Relaxed structures: AlSiP3

One point defect at a time was put into AlSiP3: Si vacancy; P-on-Si antisite. The perfect cell has 40 atoms. Its lattice was held, and the atoms relaxed.

AlSiP3 (Pnma), relaxed in r2SCAN (VASP):
{"group": "Pnma", "cell": {"a": 5.881, "b": 9.883, "c": 6.103}, "sites": [["Al", "4a", 0, 0, 0], ["P", "4c", 0.1137, 0.25, 0.0877], ["P", "8d", 0.1099, 0.0589, 0.6064], ["Si", "4c", 0.0001, 0.25, 0.4378]]}

A neutral Si vacancy in AlSiP3 (Pnma), 40-atom cell, relaxed in r2SCAN (VASP):
39
Lattice="-5.8814 0 -6.1025 5.8814 0 -6.1025 0 -9.8826 0" pbc="T T T"
P -0.638 -9.277 -9.801
P -0.638 -5.546 -9.801
P -2.278 -2.471 -9.682
Si -0.009 -2.471 -9.569
Al 2.896 -9.78 -9.12
Al 2.896 -5.044 -9.12
Si -0.006 -7.412 -8.723
P 2.27 -7.412 -8.567
P 0.634 -4.348 -8.511
P 0.634 -0.593 -8.511
P -2.32 -4.357 -6.771
P -2.32 -0.584 -6.771
P 5.275 -7.412 -6.661
P 3.589 -4.371 -6.742
P 3.589 -0.57 -6.742
P -0.633 -7.412 -6.574
Si -2.894 -7.412 -6.488
Si 3.028 -7.412 -6.442
Al -0.01 -4.877 -6.09
Al -0.01 -0.064 -6.09
Si -2.947 -2.471 -5.732
Si 2.969 -2.471 -5.722
P -5.214 -2.471 -5.589
P 0.711 -2.471 -5.577
P -3.582 -9.289 -5.457
P -3.582 -5.534 -5.457
P 2.296 -9.291 -5.45
P 2.296 -5.533 -5.45
P -0.751 -9.551 -3.772
P -0.751 -5.273 -3.772
P -2.142 -2.471 -3.617
Si 0.103 -2.471 -3.418
Al 2.919 -9.798 -3.05
Al 2.919 -5.026 -3.05
P 2.182 -7.412 -2.425
P 0.639 -4.431 -2.414
P 0.639 -0.51 -2.414
Al 0.001 -9.793 -0.04
Al 0.001 -5.031 -0.04

A neutral Si vacancy in AlSiP3 (Pnma), 40-atom cell, relaxed in PBEsol (VASP):
39
Lattice="-5.8559 0 -6.0703 5.8559 0 -6.0703 0 -9.8354 0" pbc="T T T"
P -0.641 -9.246 -9.781
P -0.641 -5.507 -9.781
P -2.305 -2.459 -9.581
Si -0.026 -2.459 -9.497
Si 0.013 -7.377 -8.711
P 2.287 -7.377 -8.605
P 0.633 -4.347 -8.445
P 0.633 -0.571 -8.445
P -2.291 -4.342 -6.731
P 3.569 -4.342 -6.715
P -2.291 -0.575 -6.731
P 3.569 -0.575 -6.715
P -0.591 -7.377 -6.552
Si 3.046 -7.377 -6.48
Si -2.851 -7.377 -6.429
Al -0.011 -4.914 -6.017
Al -0.011 -0.004 -6.017
Si -2.958 -2.459 -5.686
Si 2.92 -2.459 -5.661
P -5.234 -2.459 -5.582
P 0.645 -2.459 -5.568
P -3.559 -9.256 -5.397
P 2.303 -9.225 -5.414
P -3.559 -5.497 -5.397
P 2.303 -5.528 -5.414
P -0.669 -9.178 -3.687
P -0.669 -5.575 -3.687
P -2.276 -2.459 -3.542
Si -0.004 -2.459 -3.416
Al -2.914 -9.826 -3.031
Al 2.902 -9.748 -3.01
Al 2.902 -5.005 -3.01
Al -2.914 -4.927 -3.031
P 2.118 -7.377 -2.375
P 0.613 -4.423 -2.418
P 0.613 -0.494 -2.418
P -0.535 -7.377 -0.711
Al 0.011 -9.765 -0.056
Al 0.011 -4.988 -0.056

A neutral P-on-Si antisite in AlSiP3 (Pnma), 40-atom cell, relaxed in r2SCAN (VASP):
40
Lattice="-5.8814 0 -6.1025 5.8814 0 -6.1025 0 -9.8826 0" pbc="T T T"
P -0.657 -9.29 -9.812
P -0.657 -5.534 -9.812
P -2.28 -2.471 -9.698
Si -0.005 -2.471 -9.529
Al 2.932 -9.867 -9.145
Al 2.932 -4.957 -9.145
Si -0.005 -7.412 -8.778
P 2.278 -7.412 -8.607
P 0.644 -4.357 -8.51
P 0.644 -0.585 -8.51
P 3.584 -4.361 -6.757
P 3.584 -0.58 -6.757
P -2.293 -4.359 -6.749
P -2.293 -0.583 -6.749
P -0.671 -7.412 -6.636
P 5.236 -7.412 -6.623
Si -2.942 -7.412 -6.464
Si 2.956 -7.412 -6.468
Al 0.008 -9.877 -6.124
Al -5.878 -4.916 -6.104
Al 0.008 -4.946 -6.124
Al -5.878 -0.025 -6.104
Si -2.944 -2.471 -5.726
Si 2.931 -2.471 -5.735
P -5.215 -2.471 -5.565
P 0.661 -2.471 -5.582
P -3.588 -9.301 -5.448
P 2.296 -9.296 -5.449
P -3.588 -5.523 -5.448
P 2.296 -5.528 -5.449
P -0.647 -9.276 -3.691
P -0.647 -5.548 -3.691
P -2.276 -2.471 -3.587
Si -0.012 -2.471 -3.446
Al 2.94 -4.917 -3.056
Al 2.94 -0.024 -3.056
P 0.022 -7.412 -2.65
P 2.282 -7.412 -2.514
P 0.649 -4.36 -2.401
P 0.649 -0.581 -2.401

A neutral P-on-Si antisite in AlSiP3 (Pnma), 40-atom cell, relaxed in PBEsol (VASP):
40
Lattice="-5.8559 0 -6.0703 5.8559 0 -6.0703 0 -9.8354 0" pbc="T T T"
P -0.66 -9.251 -9.777
P -0.66 -5.502 -9.777
P -2.287 -2.459 -9.625
Si -0.007 -2.459 -9.479
Al 2.921 -9.82 -9.098
Al 2.921 -4.933 -9.098
Si -0.002 -7.377 -8.73
P 2.284 -7.377 -8.584
P 0.647 -4.343 -8.45
P 0.647 -0.575 -8.45
P -2.276 -4.346 -6.729
P 3.574 -4.348 -6.739
P -2.276 -0.572 -6.729
P 3.574 -0.57 -6.739
P -0.656 -7.377 -6.576
P 5.234 -7.377 -6.558
Si -2.933 -7.377 -6.432
Si 2.949 -7.377 -6.433
Al 0.008 -9.827 -6.088
Al -5.853 -4.893 -6.071
Al 0.008 -4.926 -6.088
Al -5.853 -0.025 -6.071
Si -2.932 -2.459 -5.696
Si 2.916 -2.459 -5.708
P -5.209 -2.459 -5.56
P 0.639 -2.459 -5.58
P -3.58 -9.264 -5.403
P 2.282 -9.258 -5.404
P -3.58 -5.489 -5.403
P 2.282 -5.495 -5.404
P -0.647 -9.233 -3.688
P -0.647 -5.52 -3.688
P -2.282 -2.459 -3.544
Si -0.012 -2.459 -3.43
Al 2.927 -4.894 -3.04
Al 2.927 -0.024 -3.04
P 0.024 -7.377 -2.631
P 2.284 -7.377 -2.529
P 0.652 -4.345 -2.373
P 0.652 -0.573 -2.373
